Relaxed structures: C6Br4O6Ru2

Hydrostatic pressure was applied to C6Br4O6Ru2. The atoms and the lattice relaxed at each pressure.

C6Br4O6Ru2 (C2/m), relaxed in r2SCAN+D3(BJ)-ATM (our DFT code):
{"group": "C2/m", "cell": {"a": 10.623, "b": 7.419, "c": 9.316, "beta": 107.17}, "sites": [["Br", "4g", 0, 0.238, 0], ["Br", "4i", 0.1736, 0, 0.7712], ["C", "4i", 0.2409, 0, 0.2061], ["C", "8j", 0.0956, 0.1853, 0.3574], ["O", "4i", 0.1513, 0.5, 0.7899], ["O", "8j", 0.1113, 0.301, 0.4408], ["Ru", "4i", 0.0637, 0, 0.2136]]}

C6Br4O6Ru2 (C2/m), at 2 GPa, relaxed in HSE06+D3 (VASP):
{"group": "C2/m", "cell": {"a": 10.289, "b": 7.186, "c": 9.099, "beta": 107.24}, "sites": [["Br", "4g", 0, 0.2436, 0], ["Br", "4i", 0.1796, 0, 0.773], ["C", "4i", 0.247, 0, 0.2092], ["C", "8j", 0.096, 0.1904, 0.3614], ["O", "4i", 0.1413, 0.5, 0.785], ["O", "8j", 0.1122, 0.309, 0.4476], ["Ru", "4i", 0.0635, 0, 0.2141]]}

C6Br4O6Ru2 (C2/m), at 2 GPa, relaxed in rVV10 (our DFT code):
{"group": "C2/m", "cell": {"a": 10.145, "b": 7.17, "c": 9.062, "beta": 107.1}, "sites": [["Br", "4g", 0, 0.2496, 0], ["Br", "4i", 0.1869, 0, 0.7716], ["C", "4i", 0.2457, 0.5, 0.7866], ["C", "8j", 0.0981, 0.1937, 0.3676], ["O", "4i", 0.1314, 0.5, 0.7811], ["O", "8j", 0.1136, 0.3138, 0.4545], ["Ru", "4i", 0.0663, 0, 0.2191]]}

C6Br4O6Ru2 (C2/m), at 2 GPa, relaxed in r2SCAN+D3(BJ)-ATM (our DFT code):
{"group": "C2/m", "cell": {"a": 10.176, "b": 7.162, "c": 8.991, "beta": 107.15}, "sites": [["Br", "4g", 0, 0.2463, 0], ["Br", "4i", 0.1828, 0, 0.7706], ["C", "4i", 0.2493, 0.5, 0.787], ["C", "8j", 0.0977, 0.1916, 0.3661], ["O", "4i", 0.1362, 0.5, 0.7804], ["O", "8j", 0.1136, 0.3113, 0.4523], ["Ru", "4i", 0.0654, 0, 0.218]]}

C6Br4O6Ru2 (C2/m), at 4 GPa, relaxed in HSE06+D3 (VASP):
{"group": "C2/m", "cell": {"a": 10.007, "b": 7.041, "c": 8.91, "beta": 107.08}, "sites": [["Br", "4g", 0, 0.2485, 0], ["Br", "4i", 0.1855, 0, 0.7735], ["C", "4i", 0.2474, 0.5, 0.7884], ["C", "8j", 0.0973, 0.1935, 0.3659], ["O", "4i", 0.1324, 0.5, 0.7818], ["O", "8j", 0.1139, 0.3136, 0.4545], ["Ru", "4i", 0.0643, 0, 0.2159]]}

C6Br4O6Ru2 (C2/m), at 4 GPa, relaxed in rVV10 (our DFT code):
{"group": "C2/m", "cell": {"a": 9.934, "b": 7.051, "c": 8.881, "beta": 106.84}, "sites": [["Br", "4g", 0, 0.2534, 0], ["Br", "4i", 0.1913, 0, 0.772], ["C", "4i", 0.2414, 0.5, 0.785], ["C", "8j", 0.0991, 0.1961, 0.3715], ["O", "4i", 0.1245, 0.5, 0.7781], ["O", "8j", 0.1153, 0.3173, 0.4607], ["Ru", "4i", 0.0668, 0, 0.2204]]}

C6Br4O6Ru2 (C2/m), at 4 GPa, relaxed in r2SCAN+D3(BJ) (our DFT code):
{"group": "C2/m", "cell": {"a": 9.922, "b": 7.023, "c": 8.798, "beta": 106.87}, "sites": [["Br", "4g", 0, 0.2508, 0], ["Br", "4i", 0.1881, 0, 0.7709], ["C", "4i", 0.2442, 0.5, 0.785], ["C", "8j", 0.0988, 0.1945, 0.3704], ["O", "4i", 0.1281, 0.5, 0.7772], ["O", "8j", 0.1154, 0.3157, 0.4591], ["Ru", "4i", 0.066, 0, 0.2196]]}

C6Br4O6Ru2 (C2/m), at 4 GPa, relaxed in r2SCAN+D3(BJ)-ATM (our DFT code):
{"group": "C2/m", "cell": {"a": 9.941, "b": 7.034, "c": 8.808, "beta": 106.89}, "sites": [["Br", "4g", 0, 0.2505, 0], ["Br", "4i", 0.1878, 0, 0.7709], ["C", "4i", 0.2446, 0.5, 0.7852], ["C", "8j", 0.0987, 0.1943, 0.3703], ["O", "4i", 0.1288, 0.5, 0.7776], ["O", "8j", 0.1153, 0.3154, 0.4587], ["Ru", "4i", 0.066, 0, 0.2195]]}

C6Br4O6Ru2 (C2/m), at 8 GPa, relaxed in HSE06+D3 (VASP):
{"group": "C2/m", "cell": {"a": 9.682, "b": 6.854, "c": 8.646, "beta": 106.65}, "sites": [["Br", "4g", 0, 0.2546, 0], ["Br", "4i", 0.1929, 0, 0.7749], ["C", "4i", 0.2415, 0.5, 0.7865], ["C", "8j", 0.0988, 0.197, 0.3717], ["O", "4i", 0.1224, 0.5, 0.7783], ["O", "8j", 0.1169, 0.3183, 0.4645], ["Ru", "4i", 0.0646, 0, 0.2178]]}

C6Br4O6Ru2 (C2/m), at 8 GPa, relaxed in rVV10 (our DFT code):
{"group": "C2/m", "cell": {"a": 9.657, "b": 6.887, "c": 8.637, "beta": 106.27}, "sites": [["Br", "4g", 0, 0.2582, 0], ["Br", "4i", 0.1972, 0, 0.7736], ["C", "4i", 0.2364, 0.5, 0.7841], ["C", "8j", 0.1003, 0.1989, 0.3762], ["O", "4i", 0.1158, 0.5, 0.7749], ["O", "8j", 0.118, 0.3209, 0.4695], ["Ru", "4i", 0.067, 0, 0.2215]]}

C6Br4O6Ru2 (C2/m), at 8 GPa, relaxed in r2SCAN+D3(BJ) (our DFT code):
{"group": "C2/m", "cell": {"a": 9.625, "b": 6.853, "c": 8.566, "beta": 106.31}, "sites": [["Br", "4g", 0, 0.256, 0], ["Br", "4i", 0.1946, 0, 0.7725], ["C", "4i", 0.2386, 0.5, 0.7839], ["C", "8j", 0.1, 0.1976, 0.3751], ["O", "4i", 0.1187, 0.5, 0.7741], ["O", "8j", 0.1179, 0.3196, 0.4676], ["Ru", "4i", 0.0663, 0, 0.2207]]}

C6Br4O6Ru2 (C2/m), at 8 GPa, relaxed in r2SCAN+D3(BJ)-ATM (our DFT code):
{"group": "C2/m", "cell": {"a": 9.638, "b": 6.861, "c": 8.576, "beta": 106.34}, "sites": [["Br", "4g", 0, 0.2558, 0], ["Br", "4i", 0.1943, 0, 0.7724], ["C", "4i", 0.2389, 0.5, 0.784], ["C", "8j", 0.0999, 0.1975, 0.3749], ["O", "4i", 0.1191, 0.5, 0.7742], ["O", "8j", 0.1178, 0.3195, 0.4672], ["Ru", "4i", 0.0663, 0, 0.2206]]}
